Computed properties of MoWIr4Ga2 (Pmma)

This crystal was modelled from WIr2Ga (P4/mmm) by making a 2 + 2 superlattice of W and Mo (110) planes.

How was it computed?
The geometry is from r2SCAN (VASP, 450 eV cutoff) under symmetry constraints. Values from the machine-learned potential PET-OMat-S follow a separate relaxation.

Computing times, on virtual CPUs of a shared AMD EPYC server
Method | k-points | One run
r2SCAN (VASP) | 8×4×4 | not given
r2SCAN (GPAW) | 8×4×4 | 12 min on 8 CPUs
MS-B86bl (VASP) | 8×4×4 | not given
PET-OMat-S | n/a | under 1 s on 1 CPU
One run is the wall time to compute the 16-atom cell from scratch, at fixed geometry with those k-points, plus any analysis of its bands, orbitals and charges, which differs between methods.

The density of states is a broadened average over interpolated bands, and can be 20% or more from the value at the Fermi level itself.

Where are the atoms?
The crystal is orthorhombic (Pmma). Its primitive cell in extended XYZ format, in Å:
16
Lattice="0 -4.0059 0 -7.169 0 0 0 0 -8.0104" pbc="T T T"
Ga -3.585 -2.003 -0.011
Ga -3.585 -2.003 -3.995
Ga -3.585 0 -2.013
Ga -3.585 0 -5.997
Mo 0 -2.003 -7.994
Mo 0 0 -6.025
W 0 -2.003 -4.024
W 0 0 -1.984
Ir -1.879 0 -0.004
Ir -1.853 0 -4.001
Ir -1.853 -2.003 -2.007
Ir -1.879 -2.003 -6.003
Ir -5.29 0 -0.004
Ir -5.316 0 -4.001
Ir -5.316 -2.003 -2.007
Ir -5.29 -2.003 -6.003

What does the calculation predict?
Property | r2SCAN | PET-OMat-S
Formation energy (eV/atom) | −0.415 | −0.378
Volume per atom (Å³) | 14.38 | 14.68
Bulk modulus (GPa) | n/a | 254
Density of states within 0.4 eV of E_F (states/eV per atom) | 0.37 | n/a

It has no band gap in r2SCAN, and the states at the Fermi level are mainly Ir d and Mo d.

What is known of its stability?
At 0 K, PET-OMat-S finds no imaginary vibration in a supercell of 32 atoms.